Sn4Pb2S3Se2Te (Cm)

Sn4Pb2S3Se2Te was modelled from Pb6S3Se2Te (C2/m; itself made from Pb2SSe by substitution) by replacing 66.7% of the Pb by Sn in an ordered pattern.

PBEsol: plane-wave DFT (VASP), gave the structure
HSE06@PBE: hybrid DFT (GPAW), at the PBEsol geometry
PET-MAD-S 1.6: machine-learned potential, relaxed for itself
GLLB-SC: DFT with a model potential (GPAW), at the PBEsol geometry

Computing times, on virtual CPUs of a shared server
Method | k-points | One run
PBEsol (VASP) | 6×6×2 | not given
GLLB-SC (GPAW) | 6×6×2 | 5.4 min on 2 CPUs
HSE06@PBE (GPAW) | 3×3×1 | 1.7 min on 4 CPUs
PET-MAD-S 1.6 | n/a | under 1 s on 1 CPU
One run is the wall time to compute the 12-atom cell from scratch, at fixed geometry with those k-points, plus any analysis of its bands, orbitals and charges, which differs between methods.

The HSE06@PBE k-mesh misses a band edge, which was reached by a step of 0.28 eV along the PBEsol bands. Spin-orbit coupling is left out of the properties listed below, though the crystal holds Pb and Te. The formation energy's elemental references include the S8 molecule. A review of the runs doubts the band gap from HSE06@PBE (GPAW), as the step to a band edge, which was taken from another method's bands, may not hold here.

Monoclinic, Cm (No. 8), with a = 13.856 Å, b = 4.204 Å, c = 11.988 Å, β = 114.5°
S 2a (0.6518, 0, 0.8114), 2a (0.0040, 0, 0.4966), 2a (0.3418, 0, 0.1736)
Se 2a (0.3293, 0, 0.6661), 2a (0.6650, 0, 0.3248)
Te 2a (0.0043, 0, 0.9978)
Sn 2a (0.9997, 0, 0.7408), 2a (0.6636, 0, 0.5894), 2a (0.6845, 0, 0.0995), 2a (0.9984, 0, 0.2609)
Pb 2a (0.3175, 0, 0.9176), 2a (0.3401, 0, 0.4217)

Property | Method and value
Band gap (eV) | HSE06@PBE gives 0.00, GLLB-SC gives 0.26
Formation energy (eV/atom) | PBEsol gives −0.441, PET-MAD-S 1.6 gives −0.480
Volume per atom (Å³) | PBEsol gives 26.46, PET-MAD-S 1.6 gives 28.22

At 0 K, PET-MAD-S 1.6 finds almost no stiffness against one strain.